Crystal record: La4Co3Zn (Pmm2)

La4Co3Zn was derived from La4Pt3Zn (Pmm2) by replacing Pt by Co.

Method
We optimised the atoms and lattice with plane-wave PBEsol in VASP, keeping the symmetry. For comparison we relaxed it with the machine-learned potential PET-OMat-S.

Computing times, on virtual CPUs of a shared Intel Xeon server
Method | k-points | One run
PBEsol (VASP) | 10×9×4 | not given
PET-OMat-S | n/a | under 1 s on 1 CPU
PBEsol+DMFT (w2dynamics) | 8×8×4 | 15 min on 16 CPUs
One run is the wall time to compute the 8-atom cell from scratch, at fixed geometry with those k-points, plus any analysis of its bands, orbitals and charges, which differs between methods. DMFT's k-points and times are for primitive cells, which can have fewer atoms, and one run covers its bands and all the iterations of its loop.

The cell's proportions changed by 36% as it relaxed. The density of states is a broadened average over interpolated bands, and can be 20% or more from the value at the Fermi level itself. The spins were started parallel, and another order may lie lower.

Structure
{"space_group": "Pmm2 (No. 25)", "abc_angstrom": [4.346, 4.552, 8.96], "angles": [90, 90, 90], "sites": [["Zn", "1d", 0.5, 0.5, 0.1025], ["La", "1a", 0, 0, 0.9923], ["La", "1b", 0, 0.5, 0.3192], ["La", "1c", 0.5, 0, 0.4775], ["La", "1d", 0.5, 0.5, 0.7705], ["Co", "1a", 0, 0, 0.6654], ["Co", "1b", 0, 0.5, 0.5973], ["Co", "1c", 0.5, 0, 0.1819]]}

Properties
Property | PBEsol | PET-OMat-S
Formation energy (eV/atom) | −0.094 | −0.120
Spin moment per atom (μB) | 0.08 | n/a
Volume per atom (Å³) | 22.16 | 23.71
Density of states at E_F (states/eV per atom) | 1.15 | n/a

It has no band gap in PBEsol, and the states at the Fermi level are mainly Co d and La d. Dynamical mean-field theory (PBEsol+DMFT in w2dynamics; U = 7.3 eV and J = 0.88 eV on Co d; no 4f states) describes the paramagnet at 600 K. Such results depend on U and J. The paramagnet is a Fermi liquid. It has a mass enhancement of 1.4 and no large unscreened d moment.

Stability
At 0 K, PET-OMat-S finds a vibration that is very soft or unstable.